Relaxed structures: Ti2In5

In Ti2In5, one Ti atom in 8 was replaced by Zr, Nb or Hf. All runs used one cell of 28 atoms, in which the atoms and the lattice relaxed.

Ti2In5 (P4/mbm), relaxed in r2SCAN:
{"group": "P4/mbm", "cell": {"a": 10.028, "c": 2.99}, "sites": [["In", "2c", 0, 0.5, 0.5], ["In", "8j", 0.0638, 0.2076, 0.5], ["Ti", "4g", 0.1789, 0.6789, 0]]}

Ti2In5 (P4/mbm), relaxed in HSE06:
{"group": "P4/mbm", "cell": {"a": 10.039, "c": 2.976}, "sites": [["In", "2c", 0, 0.5, 0.5], ["In", "8j", 0.0643, 0.2078, 0.5], ["Ti", "4g", 0.1789, 0.6789, 0]]}

Ti2In5 (P4/mbm), relaxed in HSE03:
{"group": "P4/mbm", "cell": {"a": 10.051, "c": 2.981}, "sites": [["In", "2c", 0, 0.5, 0.5], ["In", "8j", 0.0642, 0.2077, 0.5], ["Ti", "4g", 0.1789, 0.6789, 0]]}

Zr substituting for Ti in Ti2In5 (P4/mbm), 1 in 8, relaxed in r2SCAN:
{"group": "Amm2", "cell": {"a": 6.008, "b": 14.237, "c": 14.253}, "sites": [["In", "4c", 0.2502, 0, 0.0004], ["In", "4c", 0.2526, 0, 0.4974], ["In", "8f", 0.2498, 0.114, 0.1779], ["In", "8f", 0.2501, 0.1778, 0.3857], ["In", "8f", 0.2515, 0.1795, 0.613], ["In", "8f", 0.2524, 0.1162, 0.8244], ["Ti", "2a", 0, 0, 0.32], ["Ti", "2b", 0.5, 0, 0.3202], ["Ti", "2b", 0.5, 0, 0.6791], ["Ti", "4d", 0, 0.1788, 0.0003], ["Ti", "4e", 0.5, 0.1789, 0.0002], ["Zr", "2a", 0, 0, 0.6799]]}

Zr substituting for Ti in Ti2In5 (P4/mbm), 1 in 8, relaxed in PBEsol:
{"group": "Amm2", "cell": {"a": 5.965, "b": 14.091, "c": 14.109}, "sites": [["In", "4c", 0.2502, 0, 0.0004], ["In", "4c", 0.2526, 0, 0.4974], ["In", "8f", 0.2499, 0.1142, 0.1781], ["In", "8f", 0.2501, 0.178, 0.3855], ["In", "8f", 0.2515, 0.1796, 0.6133], ["In", "8f", 0.2523, 0.1163, 0.8241], ["Ti", "2a", 0, 0, 0.3202], ["Ti", "2b", 0.5, 0, 0.3203], ["Ti", "2b", 0.5, 0, 0.6788], ["Ti", "4d", 0, 0.1786, 0.0003], ["Ti", "4e", 0.5, 0.1786, 0.0003], ["Zr", "2a", 0, 0, 0.6797]]}

Zr substituting for Ti in Ti2In5 (P4/mbm), 1 in 8, relaxed in HSE06:
{"group": "Amm2", "cell": {"a": 5.982, "b": 14.249, "c": 14.265}, "sites": [["In", "4c", 0.2501, 0, 0.0005], ["In", "4c", 0.2524, 0, 0.4973], ["In", "8f", 0.2498, 0.1138, 0.1782], ["In", "8f", 0.2499, 0.178, 0.386], ["In", "8f", 0.2513, 0.1796, 0.6128], ["In", "8f", 0.2523, 0.1159, 0.8242], ["Ti", "2a", 0, 0, 0.3201], ["Ti", "2b", 0.5, 0, 0.3204], ["Ti", "2b", 0.5, 0, 0.6789], ["Ti", "4d", 0, 0.1787, 0.0001], ["Ti", "4e", 0.5, 0.1788, 0.0002], ["Zr", "2a", 0, 0, 0.6796]]}

Zr substituting for Ti in Ti2In5 (P4/mbm), 1 in 8, relaxed in HSE03:
{"group": "Amm2", "cell": {"a": 5.991, "b": 14.267, "c": 14.282}, "sites": [["In", "4c", 0.2501, 0, 0.0005], ["In", "4c", 0.2524, 0, 0.4973], ["In", "8f", 0.2499, 0.1138, 0.1782], ["In", "8f", 0.25, 0.178, 0.3859], ["In", "8f", 0.2513, 0.1796, 0.6128], ["In", "8f", 0.2523, 0.1159, 0.8241], ["Ti", "2a", 0, 0, 0.3202], ["Ti", "2b", 0.5, 0, 0.3205], ["Ti", "2b", 0.5, 0, 0.6789], ["Ti", "4d", 0, 0.1787, 0.0002], ["Ti", "4e", 0.5, 0.1787, 0.0002], ["Zr", "2a", 0, 0, 0.6796]]}

Nb substituting for Ti in Ti2In5 (P4/mbm), 1 in 8, relaxed in r2SCAN:
{"group": "Amm2", "cell": {"a": 5.98, "b": 14.169, "c": 14.198}, "sites": [["In", "4c", 0.2501, 0, 0.0007], ["In", "4c", 0.2504, 0, 0.4989], ["In", "8f", 0.2496, 0.1782, 0.3856], ["In", "8f", 0.2497, 0.1144, 0.1782], ["In", "8f", 0.2498, 0.1781, 0.6138], ["In", "8f", 0.25, 0.114, 0.8227], ["Nb", "2a", 0, 0, 0.6785], ["Ti", "2a", 0, 0, 0.3199], ["Ti", "2b", 0.5, 0, 0.3216], ["Ti", "2b", 0.5, 0, 0.6789], ["Ti", "4d", 0, 0.1787, 0.0003], ["Ti", "4e", 0.5, 0.1791, 0]]}

Nb substituting for Ti in Ti2In5 (P4/mbm), 1 in 8, relaxed in PBEsol:
{"group": "Amm2", "cell": {"a": 5.938, "b": 14.032, "c": 14.059}, "sites": [["In", "4c", 0.2502, 0, 0.0007], ["In", "4c", 0.2505, 0, 0.4988], ["In", "8f", 0.2496, 0.1783, 0.3854], ["In", "8f", 0.2497, 0.1145, 0.1783], ["In", "8f", 0.2499, 0.1782, 0.614], ["In", "8f", 0.2501, 0.1142, 0.8227], ["Nb", "2a", 0, 0, 0.6785], ["Ti", "2a", 0, 0, 0.3201], ["Ti", "2b", 0.5, 0, 0.3216], ["Ti", "2b", 0.5, 0, 0.6788], ["Ti", "4d", 0, 0.1786, 0.0003], ["Ti", "4e", 0.5, 0.179, 0.9999]]}

Nb substituting for Ti in Ti2In5 (P4/mbm), 1 in 8, relaxed in HSE06:
{"group": "Amm2", "cell": {"a": 5.955, "b": 14.175, "c": 14.21}, "sites": [["In", "4c", 0.25, 0, 0.0006], ["In", "4c", 0.2502, 0, 0.4989], ["In", "8f", 0.2494, 0.1781, 0.6137], ["In", "8f", 0.2497, 0.1784, 0.3857], ["In", "8f", 0.2497, 0.1137, 0.8226], ["In", "8f", 0.2498, 0.1142, 0.1784], ["Nb", "2a", 0, 0, 0.6784], ["Ti", "2a", 0, 0, 0.3199], ["Ti", "2b", 0.5, 0, 0.3216], ["Ti", "2b", 0.5, 0, 0.679], ["Ti", "4d", 0, 0.1787, 0.0002], ["Ti", "4e", 0.5, 0.1793, 0.0001]]}

Nb substituting for Ti in Ti2In5 (P4/mbm), 1 in 8, relaxed in HSE03:
{"group": "Amm2", "cell": {"a": 5.964, "b": 14.194, "c": 14.227}, "sites": [["In", "4c", 0.25, 0, 0.0007], ["In", "4c", 0.2502, 0, 0.4989], ["In", "8f", 0.2495, 0.1781, 0.6137], ["In", "8f", 0.2497, 0.1784, 0.3857], ["In", "8f", 0.2497, 0.1137, 0.8226], ["In", "8f", 0.2498, 0.1142, 0.1784], ["Nb", "2a", 0, 0, 0.6784], ["Ti", "2a", 0, 0, 0.32], ["Ti", "2b", 0.5, 0, 0.3216], ["Ti", "2b", 0.5, 0, 0.6789], ["Ti", "4d", 0, 0.1787, 0.0002], ["Ti", "4e", 0.5, 0.1792, 0.0001]]}

Hf substituting for Ti in Ti2In5 (P4/mbm), 1 in 8, relaxed in r2SCAN:
{"group": "Amm2", "cell": {"a": 5.999, "b": 14.234, "c": 14.239}, "sites": [["Hf", "2a", 0, 0, 0.6799], ["In", "4c", 0.2501, 0, 0.0004], ["In", "4c", 0.2521, 0, 0.4978], ["In", "8f", 0.25, 0.114, 0.178], ["In", "8f", 0.25, 0.1778, 0.3857], ["In", "8f", 0.2513, 0.1793, 0.6132], ["In", "8f", 0.2521, 0.1158, 0.824], ["Ti", "2a", 0, 0, 0.3203], ["Ti", "2b", 0.5, 0, 0.3203], ["Ti", "2b", 0.5, 0, 0.6792], ["Ti", "4d", 0, 0.1788, 0.0002], ["Ti", "4e", 0.5, 0.1789, 0.0001]]}

Hf substituting for Ti in Ti2In5 (P4/mbm), 1 in 8, relaxed in PBEsol:
{"group": "Amm2", "cell": {"a": 5.958, "b": 14.091, "c": 14.097}, "sites": [["Hf", "2a", 0, 0, 0.6797], ["In", "4c", 0.2501, 0, 0.0003], ["In", "4c", 0.2522, 0, 0.4978], ["In", "8f", 0.25, 0.1142, 0.1781], ["In", "8f", 0.2501, 0.178, 0.3855], ["In", "8f", 0.2513, 0.1795, 0.6134], ["In", "8f", 0.2521, 0.1161, 0.8238], ["Ti", "2a", 0, 0, 0.3205], ["Ti", "2b", 0.5, 0, 0.3204], ["Ti", "2b", 0.5, 0, 0.6788], ["Ti", "4d", 0, 0.1786, 0.0002], ["Ti", "4e", 0.5, 0.1786, 0.0002]]}

Hf substituting for Ti in Ti2In5 (P4/mbm), 1 in 8, relaxed in HSE06:
{"group": "Amm2", "cell": {"a": 5.976, "b": 14.251, "c": 14.257}, "sites": [["Hf", "2a", 0, 0, 0.6795], ["In", "4c", 0.25, 0, 0.0005], ["In", "4c", 0.2523, 0, 0.4975], ["In", "8f", 0.2499, 0.178, 0.3859], ["In", "8f", 0.25, 0.1137, 0.1782], ["In", "8f", 0.2513, 0.1797, 0.6129], ["In", "8f", 0.2523, 0.1158, 0.824], ["Ti", "2a", 0, 0, 0.3205], ["Ti", "2b", 0.5, 0, 0.3204], ["Ti", "2b", 0.5, 0, 0.6791], ["Ti", "4d", 0, 0.1786, 0], ["Ti", "4e", 0.5, 0.1788, 0.0002]]}

Hf substituting for Ti in Ti2In5 (P4/mbm), 1 in 8, relaxed in HSE03:
{"group": "Amm2", "cell": {"a": 5.985, "b": 14.269, "c": 14.274}, "sites": [["Hf", "2a", 0, 0, 0.6796], ["In", "4c", 0.25, 0, 0.0004], ["In", "4c", 0.2523, 0, 0.4976], ["In", "8f", 0.2499, 0.178, 0.3859], ["In", "8f", 0.25, 0.1138, 0.1782], ["In", "8f", 0.2513, 0.1796, 0.6129], ["In", "8f", 0.2523, 0.1158, 0.824], ["Ti", "2a", 0, 0, 0.3205], ["Ti", "2b", 0.5, 0, 0.3204], ["Ti", "2b", 0.5, 0, 0.679], ["Ti", "4d", 0, 0.1786, 0.0001], ["Ti", "4e", 0.5, 0.1787, 0.0002]]}
